Relaxed structures: AgO

Films of AgO with (001) faces were cut to different thicknesses. Each has the bulk's composition, and bare surfaces. The in-plane lattice was held at the bulk's, and all atoms relaxed.

AgO (I41/a), relaxed in PBEsol (VASP):
{"group": "I4_1/a", "origin": 2, "cell": {"a": 6.754, "c": 9.233}, "sites": [["Ag", "8c", 0, 0, 0], ["Ag", "8d", 0, 0, 0.5], ["O", "16f", 0.0832, 0.0062, 0.2111]]}

The (001) surface of AgO (I41/a), 4.6 Å film, relaxed in PBEsol (VASP):
16
Lattice="6.7535 0 0 0 6.7535 0 0 0 16.0271" pbc="T T F"
O 0.563 1.423 6.834
O 3.938 1.953 6.832
O 2.815 4.8 6.832
O 6.19 5.33 6.834
Ag 5.044 0.252 6.915
Ag 1.669 3.125 6.914
Ag 5.085 3.628 6.914
Ag 1.71 6.502 6.915
Ag 0.252 1.71 9.112
Ag 3.628 1.669 9.113
Ag 6.502 5.044 9.112
Ag 3.125 5.085 9.113
O 5.33 0.563 9.193
O 1.953 2.815 9.195
O 4.8 3.938 9.195
O 1.423 6.19 9.193

The (001) surface of AgO (I41/a), 6.9 Å film, relaxed in PBEsol (VASP):
24
Lattice="6.7535 0 0 0 6.7535 0 0 0 18.3353" pbc="T T F"
Ag 5.031 3.073 6.904
Ag 1.723 3.68 6.904
Ag 1.666 0.099 6.964
Ag 5.087 6.655 6.964
O 3.452 1.352 7.142
O 6.69 1.411 7.137
O 0.063 5.342 7.137
O 3.302 5.401 7.142
O 1.688 2.723 8.875
O 5.065 4.03 8.875
Ag 0 1.688 9.168
Ag 3.377 1.688 9.168
Ag 0 5.065 9.168
Ag 3.377 5.065 9.168
O 5.065 0.653 9.46
O 1.688 6.1 9.46
O 0.063 1.966 11.198
O 3.302 2.025 11.193
O 3.452 4.729 11.193
O 6.69 4.788 11.198
Ag 1.723 0.303 11.432
Ag 5.087 3.278 11.371
Ag 1.666 3.476 11.371
Ag 5.031 6.45 11.432

The (001) surface of AgO (I41/a), 9.2 Å film, relaxed in PBEsol (VASP):
32
Lattice="6.7535 0 0 0 6.7535 0 0 0 20.6435" pbc="T T F"
Ag 1.687 0.067 7.026
Ag 5.063 3.309 7.026
Ag 1.69 3.444 7.026
Ag 5.067 6.686 7.026
O 3.792 1.635 7.161
O 0.415 1.742 7.161
O 6.338 5.011 7.161
O 2.961 5.119 7.161
Ag 3.368 1.689 9.21
Ag 6.745 1.688 9.21
Ag 0.008 5.065 9.21
Ag 3.385 5.065 9.21
O 5.04 0.467 9.391
O 1.664 2.91 9.391
O 5.09 3.844 9.391
O 1.713 6.286 9.391
O 2.91 1.664 11.252
O 6.286 1.713 11.252
O 0.467 5.04 11.252
O 3.844 5.09 11.252
Ag 5.065 0.008 11.434
Ag 1.688 3.368 11.434
Ag 5.065 3.385 11.434
Ag 1.688 6.745 11.434
O 1.742 0.415 13.483
O 5.119 2.961 13.482
O 1.634 3.792 13.482
O 5.011 6.338 13.483
Ag 0.067 1.687 13.618
Ag 3.444 1.69 13.618
Ag 3.309 5.063 13.618
Ag 6.686 5.067 13.618

The (001) surface of AgO (I41/a), 11.5 Å film, relaxed in PBEsol (VASP):
40
Lattice="6.7535 0 0 0 6.7535 0 0 0 22.9517" pbc="T T F"
O 0.372 2.078 6.228
O 6.381 4.676 6.228
Ag 1.349 0.388 6.938
Ag 5.395 3.056 6.878
Ag 1.358 3.698 6.878
Ag 5.405 6.366 6.938
O 4.339 1.403 7.221
O 2.414 5.351 7.221
O 2 2.707 8.577
O 4.753 4.047 8.577
Ag 3.576 1.592 9.076
Ag 3.178 5.162 9.076
Ag 0.216 1.832 9.313
Ag 6.538 4.921 9.313
O 5.256 0.611 9.593
O 1.497 6.142 9.593
O 2.806 1.645 10.974
O 3.948 5.109 10.974
Ag 1.688 0 11.476
Ag 5.065 0 11.476
Ag 1.688 3.377 11.476
Ag 5.065 3.377 11.476
O 6.183 1.645 11.977
O 0.571 5.109 11.977
O 1.88 0.611 13.359
O 4.874 6.142 13.359
Ag 3.593 1.832 13.639
Ag 3.161 4.921 13.639
Ag 0.199 1.592 13.876
Ag 6.554 5.162 13.876
O 5.377 2.707 14.374
O 1.377 4.047 14.374
O 0.963 1.403 15.731
O 5.791 5.351 15.731
Ag 4.725 0.388 16.014
Ag 2.028 6.366 16.014
Ag 2.018 3.056 16.073
Ag 4.735 3.698 16.073
O 3.749 2.078 16.724
O 3.005 4.676 16.724
